Relaxed structures: K2NaGeOF5

Biaxial strain was applied to K2NaGeOF5 in the (110) plane. Positive strain is tensile. Indices refer to the conventional cell of the ordered crystal (I4mm). The atoms and the rest of the lattice relaxed, so that the only stress is the imposed one.

K2NaGeOF5 (I4mm), +0.75% biaxial strain in the (110) plane, relaxed in HSE06 (VASP):
{"group": "Fmm2", "cell": {"a": 8.202, "b": 8.297, "c": 8.496}, "sites": [["F", "4a", 0, 0, 0.5453], ["F", "8c", 0, 0.2252, 0.7414], ["F", "8d", 0.2269, 0, 0.7413], ["Ge", "4a", 0, 0, 0.7663], ["K", "8b", 0.25, 0.25, 0.0006], ["Na", "4a", 0, 0, 0.2277], ["O", "4a", 0, 0, 0.967]]}

K2NaGeOF5 (I4mm), +0.75% biaxial strain in the (110) plane, relaxed in PBEsol (VASP):
{"group": "Fmm2", "cell": {"a": 8.187, "b": 8.279, "c": 8.371}, "sites": [["F", "4a", 0, 0, 0.5391], ["F", "8c", 0, 0.227, 0.7398], ["F", "8d", 0.2285, 0, 0.7396], ["Ge", "4a", 0, 0, 0.7658], ["K", "8b", 0.25, 0.25, 0.0018], ["Na", "4a", 0, 0, 0.2347], ["O", "4a", 0, 0, 0.9706]]}

K2NaGeOF5 (I4mm), +0.75% biaxial strain in the (110) plane, relaxed in r2SCAN (VASP):
{"group": "Fmm2", "cell": {"a": 8.139, "b": 8.23, "c": 8.312}, "sites": [["F", "4a", 0, 0, 0.4622], ["F", "8c", 0, 0.2271, 0.2602], ["F", "8d", 0.2286, 0, 0.2604], ["Ge", "4a", 0, 0, 0.2343], ["K", "8b", 0.25, 0.25, 0.4993], ["Na", "4a", 0, 0, 0.7625], ["O", "4a", 0, 0, 0.0285]]}

K2NaGeOF5 (I4mm), +1.5% biaxial strain in the (110) plane, relaxed in HSE06 (VASP):
{"group": "Fmm2", "cell": {"a": 8.171, "b": 8.359, "c": 8.559}, "sites": [["F", "4a", 0, 0, 0.4526], ["F", "8c", 0, 0.2241, 0.2582], ["F", "8d", 0.2276, 0, 0.2582], ["Ge", "4a", 0, 0, 0.2335], ["K", "8b", 0.25, 0.25, 0.4996], ["Na", "4a", 0, 0, 0.775], ["O", "4a", 0, 0, 0.0341]]}

K2NaGeOF5 (I4mm), +1.5% biaxial strain in the (110) plane, relaxed in PBEsol (VASP):
{"group": "Fmm2", "cell": {"a": 8.159, "b": 8.341, "c": 8.434}, "sites": [["F", "4a", 0, 0, 0.4589], ["F", "8c", 0, 0.226, 0.2598], ["F", "8d", 0.2291, 0, 0.2601], ["Ge", "4a", 0, 0, 0.234], ["K", "8b", 0.25, 0.25, 0.4981], ["Na", "4a", 0, 0, 0.7678], ["O", "4a", 0, 0, 0.0306]]}

K2NaGeOF5 (I4mm), +1.5% biaxial strain in the (110) plane, relaxed in r2SCAN (VASP):
{"group": "Fmm2", "cell": {"a": 8.112, "b": 8.292, "c": 8.374}, "sites": [["F", "4a", 0, 0, 0.4602], ["F", "8c", 0, 0.2261, 0.2597], ["F", "8d", 0.2291, 0, 0.2601], ["Ge", "4a", 0, 0, 0.2341], ["K", "8b", 0.25, 0.25, 0.4991], ["Na", "4a", 0, 0, 0.7656], ["O", "4a", 0, 0, 0.0297]]}

K2NaGeOF5 (I4mm), +2.25% biaxial strain in the (110) plane, relaxed in HSE06 (VASP):
{"group": "Fmm2", "cell": {"a": 8.141, "b": 8.421, "c": 8.622}, "sites": [["F", "4a", 0, 0, 0.5495], ["F", "8c", 0, 0.223, 0.7423], ["F", "8d", 0.2282, 0, 0.7423], ["Ge", "4a", 0, 0, 0.7667], ["K", "8b", 0.25, 0.25, 0.0002], ["Na", "4a", 0, 0, 0.2222], ["O", "4a", 0, 0, 0.9648]]}

K2NaGeOF5 (I4mm), +2.25% biaxial strain in the (110) plane, relaxed in PBEsol (VASP):
{"group": "Fmm2", "cell": {"a": 8.132, "b": 8.402, "c": 8.496}, "sites": [["F", "4a", 0, 0, 0.543], ["F", "8c", 0, 0.225, 0.7407], ["F", "8d", 0.2296, 0, 0.7403], ["Ge", "4a", 0, 0, 0.7661], ["K", "8b", 0.25, 0.25, 0.0019], ["Na", "4a", 0, 0, 0.2295], ["O", "4a", 0, 0, 0.9683]]}

K2NaGeOF5 (I4mm), +2.25% biaxial strain in the (110) plane, relaxed in r2SCAN (VASP):
{"group": "Fmm2", "cell": {"a": 8.086, "b": 8.353, "c": 8.436}, "sites": [["F", "4a", 0, 0, 0.4585], ["F", "8c", 0, 0.2251, 0.2594], ["F", "8d", 0.2296, 0, 0.2599], ["Ge", "4a", 0, 0, 0.234], ["K", "8b", 0.25, 0.25, 0.499], ["Na", "4a", 0, 0, 0.7674], ["O", "4a", 0, 0, 0.0308]]}

K2NaGeOF5 (I4mm), +2.25% biaxial strain in the (110) plane, other dimensions held, relaxed in HSE06 (VASP):
{"group": "Fmm2", "cell": {"a": 8.235, "b": 8.421, "c": 8.622}, "sites": [["F", "4a", 0, 0, 0.5496], ["F", "8c", 0, 0.2231, 0.7421], ["F", "8d", 0.2266, 0, 0.7422], ["Ge", "4a", 0, 0, 0.7666], ["K", "8b", 0.25, 0.25, 0.0005], ["Na", "4a", 0, 0, 0.2223], ["O", "4a", 0, 0, 0.9647]]}

K2NaGeOF5 (I4mm), +2.25% biaxial strain in the (110) plane, other dimensions held, relaxed in PBEsol (VASP):
{"group": "Fmm2", "cell": {"a": 8.218, "b": 8.402, "c": 8.496}, "sites": [["F", "4a", 0, 0, 0.5431], ["F", "8c", 0, 0.225, 0.7405], ["F", "8d", 0.2282, 0, 0.7403], ["Ge", "4a", 0, 0, 0.766], ["K", "8b", 0.25, 0.25, 0.0022], ["Na", "4a", 0, 0, 0.2295], ["O", "4a", 0, 0, 0.9682]]}

K2NaGeOF5 (I4mm), +2.25% biaxial strain in the (110) plane, other dimensions held, relaxed in r2SCAN (VASP):
{"group": "Fmm2", "cell": {"a": 8.169, "b": 8.353, "c": 8.436}, "sites": [["F", "4a", 0, 0, 0.4582], ["F", "8c", 0, 0.2251, 0.2595], ["F", "8d", 0.2283, 0, 0.2597], ["Ge", "4a", 0, 0, 0.2342], ["K", "8b", 0.25, 0.25, 0.4987], ["Na", "4a", 0, 0, 0.768], ["O", "4a", 0, 0, 0.031]]}
